Relaxed structures: MgPb3Sn2Se6

One point defect at a time was put into MgPb3Sn2Se6: Pb-on-Se antisite (site 6 of 6); Mg-on-Sn antisite (site 1 of 2). The perfect cell has 36 atoms. Its lattice was held, and the atoms relaxed.

A neutral Pb-on-Se antisite (site 6 of 6) in MgPb3Sn2Se6 (P3m1), 36-atom cell, spin-polarized, relaxed in r2SCAN (VASP):
{"group": "P31m", "cell": {"a": 7.347, "c": 20.985}, "sites": [["Mg", "3c", 0, 0.6317, 0.9954], ["Pb", "1a", 0, 0, 0.0634], ["Pb", "1a", 0, 0, 0.3302], ["Pb", "1a", 0, 0, 0.8354], ["Pb", "2b", "1/3", "2/3", 0.3316], ["Pb", "2b", "1/3", "2/3", 0.8377], ["Pb", "3c", 0, 0.3331, 0.1569], ["Se", "1a", 0, 0, 0.5885], ["Se", "2b", "1/3", "2/3", 0.0688], ["Se", "2b", "1/3", "2/3", 0.5883], ["Se", "3c", 0, 0.3229, 0.9309], ["Se", "3c", 0, 0.332, 0.4236], ["Se", "3c", 0, 0.6644, 0.753], ["Se", "3c", 0, 0.6644, 0.2483], ["Sn", "3c", 0, 0.3338, 0.667], ["Sn", "3c", 0, 0.667, 0.5015]]}

A neutral Pb-on-Se antisite (site 6 of 6) in MgPb3Sn2Se6 (P3m1), 36-atom cell, spin-polarized, relaxed in PBEsol (VASP) (doubtful):
{"group": "P31m", "cell": {"a": 7.279, "c": 20.711}, "sites": [["Mg", "3c", 0, 0.6289, 0.0029], ["Pb", "1a", 0, 0, 0.1658], ["Pb", "1a", 0, 0, 0.668], ["Pb", "1a", 0, 0, 0.9397], ["Pb", "2b", "1/3", "2/3", 0.1619], ["Pb", "2b", "1/3", "2/3", 0.6679], ["Pb", "3c", 0, 0.3273, 0.8428], ["Se", "1a", 0, 0, 0.4131], ["Se", "2b", "1/3", "2/3", 0.4128], ["Se", "2b", "1/3", "2/3", 0.928], ["Se", "3c", 0, 0.3201, 0.0695], ["Se", "3c", 0, 0.3302, 0.5768], ["Se", "3c", 0, 0.6579, 0.7526], ["Se", "3c", 0, 0.6643, 0.2487], ["Sn", "3c", 0, 0.333, 0.3329], ["Sn", "3c", 0, 0.6656, 0.4979]]}

A neutral Mg-on-Sn antisite (site 1 of 2) in MgPb3Sn2Se6 (P3m1), 36-atom cell, relaxed in r2SCAN (VASP):
{"group": "P31m", "cell": {"a": 7.347, "c": 20.985}, "sites": [["Mg", "1a", 0, 0, 0.6704], ["Mg", "3c", 0, 0.3358, 0.9976], ["Pb", "1a", 0, 0, 0.1569], ["Pb", "2b", "1/3", "2/3", 0.1573], ["Pb", "3c", 0, 0.6615, 0.3336], ["Pb", "3c", 0, 0.6678, 0.8373], ["Se", "1a", 0, 0, 0.4251], ["Se", "1a", 0, 0, 0.9259], ["Se", "2b", "1/3", "2/3", 0.4206], ["Se", "2b", "1/3", "2/3", 0.9287], ["Se", "3c", 0, 0.3163, 0.747], ["Se", "3c", 0, 0.3353, 0.2447], ["Se", "3c", 0, 0.67, 0.0656], ["Se", "3c", 0, 0.6884, 0.5913], ["Sn", "2b", "1/3", "2/3", 0.6692], ["Sn", "3c", 0, 0.3267, 0.5063]]}

A neutral Mg-on-Sn antisite (site 1 of 2) in MgPb3Sn2Se6 (P3m1), 36-atom cell, relaxed in PBEsol (VASP):
{"group": "P31m", "cell": {"a": 7.279, "c": 20.711}, "sites": [["Mg", "1a", 0, 0, 0.3297], ["Mg", "3c", 0, 0.3347, 0.0026], ["Pb", "1a", 0, 0, 0.8424], ["Pb", "2b", "1/3", "2/3", 0.8428], ["Pb", "3c", 0, 0.664, 0.6664], ["Pb", "3c", 0, 0.6664, 0.163], ["Se", "1a", 0, 0, 0.0735], ["Se", "1a", 0, 0, 0.5763], ["Se", "2b", "1/3", "2/3", 0.0715], ["Se", "2b", "1/3", "2/3", 0.5782], ["Se", "3c", 0, 0.3177, 0.2528], ["Se", "3c", 0, 0.3343, 0.7549], ["Se", "3c", 0, 0.6691, 0.9339], ["Se", "3c", 0, 0.685, 0.4093], ["Sn", "2b", "1/3", "2/3", 0.3312], ["Sn", "3c", 0, 0.3309, 0.4941]]}
